Relaxed structures: BaAl2ZrO6

In BaAl2ZrO6, every Al atom was replaced by Sc, Fe or Ga. Each began in the structure of BaAl2ZrO6, and the atoms and the lattice relaxed within its symmetry.

BaSc2ZrO6 (P4/mmm), unstable to distortion according to a learned potential, relaxed in r2SCAN:
{"group": "P4/mmm", "cell": {"a": 3.979, "c": 8.144}, "sites": [["Ba", "1c", 0.5, 0.5, 0], ["O", "1a", 0, 0, 0], ["O", "1b", 0, 0, 0.5], ["O", "4i", 0, 0.5, 0.3044], ["Sc", "2g", 0, 0, 0.2611], ["Zr", "1d", 0.5, 0.5, 0.5]]}

BaFe2ZrO6 (P4/mmm), spin-polarized, unstable to distortion according to a learned potential, relaxed in PBEsol (doubtful):
{"group": "P4/mmm", "cell": {"a": 3.752, "c": 7.455}, "sites": [["Ba", "1c", 0.5, 0.5, 0], ["Fe", "2g", 0, 0, 0.253], ["O", "1a", 0, 0, 0], ["O", "1b", 0, 0, 0.5], ["O", "4i", 0, 0.5, 0.2939], ["Zr", "1d", 0.5, 0.5, 0.5]]}

BaGa2ZrO6 (P4/mmm), held on the lattice of BaAl2ZrO6, relaxed in PBEsol:
{"group": "P4/mmm", "cell": {"a": 3.734, "c": 7.447}, "sites": [["Ba", "1c", 0.5, 0.5, 0], ["Ga", "2g", 0, 0, 0.2519], ["O", "1a", 0, 0, 0], ["O", "1b", 0, 0, 0.5], ["O", "4i", 0, 0.5, 0.2917], ["Zr", "1d", 0.5, 0.5, 0.5]]}

BaGa2ZrO6 (P4/mmm), held on the lattice of BaAl2ZrO6, relaxed in r2SCAN:
{"group": "P4/mmm", "cell": {"a": 3.746, "c": 7.466}, "sites": [["Ba", "1c", 0.5, 0.5, 0], ["Ga", "2g", 0, 0, 0.2527], ["O", "1a", 0, 0, 0], ["O", "1b", 0, 0, 0.5], ["O", "4i", 0, 0.5, 0.2909], ["Zr", "1d", 0.5, 0.5, 0.5]]}
